Relaxed structures: In4N2PAs

In In4N2PAs, every In atom was replaced by Al or Ga. Each began in the structure of In4N2PAs, and the atoms and the lattice relaxed within its symmetry.

In4N2PAs (I-42m), relaxed in r2SCAN:
{"group": "I-42m", "cell": {"a": 5.507, "c": 10.952}, "sites": [["As", "2a", 0, 0, 0], ["In", "8i", 0.2451, 0.2451, 0.648], ["N", "4d", 0, 0.5, 0.25], ["P", "2b", 0, 0, 0.5]]}

In4N2PAs (I-42m), relaxed in PBEsol:
{"group": "I-42m", "cell": {"a": 5.48, "c": 10.943}, "sites": [["As", "2a", 0, 0, 0], ["In", "8i", 0.2448, 0.2448, 0.6482], ["N", "4d", 0, 0.5, 0.25], ["P", "2b", 0, 0, 0.5]]}

In4N2PAs (I-42m), relaxed in r2SCAN+D3(BJ):
{"group": "I-42m", "cell": {"a": 5.488, "c": 10.896}, "sites": [["As", "2a", 0, 0, 0], ["In", "8i", 0.245, 0.245, 0.6481], ["N", "4d", 0, 0.5, 0.25], ["P", "2b", 0, 0, 0.5]]}

Al4N2PAs (I-42m), relaxed in r2SCAN:
{"group": "I-42m", "cell": {"a": 4.967, "c": 9.86}, "sites": [["Al", "8i", 0.2449, 0.2449, 0.6542], ["As", "2a", 0, 0, 0], ["N", "4d", 0, 0.5, 0.25], ["P", "2b", 0, 0, 0.5]]}

Al4N2PAs (I-42m), relaxed in PBEsol:
{"group": "I-42m", "cell": {"a": 4.954, "c": 9.88}, "sites": [["Al", "8i", 0.2444, 0.2444, 0.6557], ["As", "2a", 0, 0, 0], ["N", "4d", 0, 0.5, 0.25], ["P", "2b", 0, 0, 0.5]]}

Al4N2PAs (I-42m), relaxed in r2SCAN+D3(BJ):
{"group": "I-42m", "cell": {"a": 4.949, "c": 9.813}, "sites": [["Al", "8i", 0.2449, 0.2449, 0.6544], ["As", "2a", 0, 0, 0], ["N", "4d", 0, 0.5, 0.25], ["P", "2b", 0, 0, 0.5]]}

Ga4N2PAs (I-42m), relaxed in r2SCAN:
{"group": "I-42m", "cell": {"a": 5.044, "c": 10.019}, "sites": [["As", "2a", 0, 0, 0], ["Ga", "8i", 0.2448, 0.2448, 0.6485], ["N", "4d", 0, 0.5, 0.25], ["P", "2b", 0, 0, 0.5]]}

Ga4N2PAs (I-42m), relaxed in PBEsol:
{"group": "I-42m", "cell": {"a": 5.032, "c": 10.027}, "sites": [["As", "2a", 0, 0, 0], ["Ga", "8i", 0.2445, 0.2445, 0.6491], ["N", "4d", 0, 0.5, 0.25], ["P", "2b", 0, 0, 0.5]]}

Ga4N2PAs (I-42m), relaxed in r2SCAN+D3(BJ):
{"group": "I-42m", "cell": {"a": 5.025, "c": 9.972}, "sites": [["As", "2a", 0, 0, 0], ["Ga", "8i", 0.2448, 0.2448, 0.6486], ["N", "4d", 0, 0.5, 0.25], ["P", "2b", 0, 0, 0.5]]}
